Relaxed structures: Sc2GaAlN4

One point defect at a time was put into Sc2GaAlN4: N vacancy (next to 6 Sc); N vacancy (next to 3 Al and 3 Ga); Sc-on-Ga antisite. The perfect cell has 32 atoms. Its lattice was held, and the atoms relaxed.

Sc2GaAlN4 (R3m), relaxed in PBE (VASP):
{"group": "R3m", "cell": {"a": 3.089, "c": 30.019}, "sites": [["Al", "3a", 0, 0, 0.0015], ["Ga", "3a", 0, 0, 0.7481], ["N", "3a", 0, 0, 0.121], ["N", "3a", 0, 0, 0.3726], ["N", "3a", 0, 0, 0.6303], ["N", "3a", 0, 0, 0.8753], ["Sc", "3a", 0, 0, 0.2531], ["Sc", "3a", 0, 0, 0.498]]}

A neutral N vacancy (next to 6 Sc) in Sc2GaAlN4 (R3m), 32-atom cell, relaxed in PBE (VASP):
{"group": "R3m", "cell": {"a": 6.178, "c": 30.019}, "sites": [["Al", "3a", 0, 0, 0.4988], ["Al", "9b", 0.168, 0.3359, 0.8317], ["Ga", "3a", 0, 0, 0.7519], ["Ga", "9b", 0.002, 0.501, 0.7522], ["N", "3a", 0, 0, 0.1276], ["N", "3a", 0, 0, 0.3785], ["N", "3a", 0, 0, 0.8696], ["N", "9b", 0.0001, 0.5, 0.6246], ["N", "9b", 0.0003, 0.5001, 0.1273], ["N", "9b", 0.0011, 0.5006, 0.3792], ["N", "9b", 0.1674, 0.3348, 0.2027], ["Sc", "3a", 0, 0, 0.0006], ["Sc", "3a", 0, 0, 0.2482], ["Sc", "9b", 0.0065, 0.5032, 0.0032], ["Sc", "9b", 0.1698, 0.3396, 0.5791]]}

A neutral N vacancy (next to 3 Al and 3 Ga) in Sc2GaAlN4 (R3m), 32-atom cell, relaxed in PBE (VASP):
31
Lattice="3.0889 5.3502 0 3.0889 -5.3502 0 0 -3.5668 -10.0063" pbc="T T T"
Al 3.076 -3.482 -9.962
Al 1.598 -0.952 -9.985
Al 4.554 -0.952 -9.985
N 3.076 -7.135 -8.98
N 1.554 -4.496 -8.964
N 4.598 -4.496 -8.964
N 3.076 -1.793 -8.896
Sc 3.076 -5.354 -7.586
Sc 1.526 -2.68 -7.55
Sc 4.626 -2.68 -7.55
Sc 3.076 0.005 -7.549
N 3.076 -3.559 -6.261
N 1.531 -0.884 -6.262
N 4.621 -0.884 -6.262
N 3.076 1.792 -6.262
Sc 3.076 -1.764 -4.962
Sc 6.165 -1.765 -4.963
Sc 4.612 -4.435 -4.946
Sc 4.629 0.915 -4.946
N 3.076 -5.298 -3.611
N 1.527 -2.629 -3.6
N 4.625 -2.629 -3.6
N 3.076 0.012 -3.604
Ga 1.471 -0.806 -2.502
Ga 4.681 -0.806 -2.502
Ga 3.076 -3.364 -2.371
Ga 3.076 1.797 -2.448
N 1.584 0.766 -1.151
N 4.568 0.766 -1.151
N 3.076 3.484 -1.157
Al 6.165 -0.031 -0.048

A neutral Sc-on-Ga antisite in Sc2GaAlN4 (R3m), 32-atom cell, relaxed in PBE (VASP):
{"group": "R3m", "cell": {"a": 6.178, "c": 30.019}, "sites": [["Al", "3a", 0, 0, 0.4975], ["Al", "9b", 0.1688, 0.3377, 0.8329], ["Ga", "9b", 0.0004, 0.5002, 0.7514], ["N", "3a", 0, 0, 0.1269], ["N", "3a", 0, 0, 0.3791], ["N", "3a", 0, 0, 0.6242], ["N", "3a", 0, 0, 0.8699], ["N", "9b", 0.0027, 0.5013, 0.8699], ["N", "9b", 0.0079, 0.504, 0.1287], ["N", "9b", 0.1668, 0.3336, 0.9576], ["N", "9b", 0.1675, 0.335, 0.711], ["Sc", "3a", 0, 0, 0.0011], ["Sc", "3a", 0, 0, 0.2475], ["Sc", "3a", 0, 0, 0.7545], ["Sc", "9b", 0.0003, 0.5002, 0.2467], ["Sc", "9b", 0.1667, 0.3334, 0.3348]]}
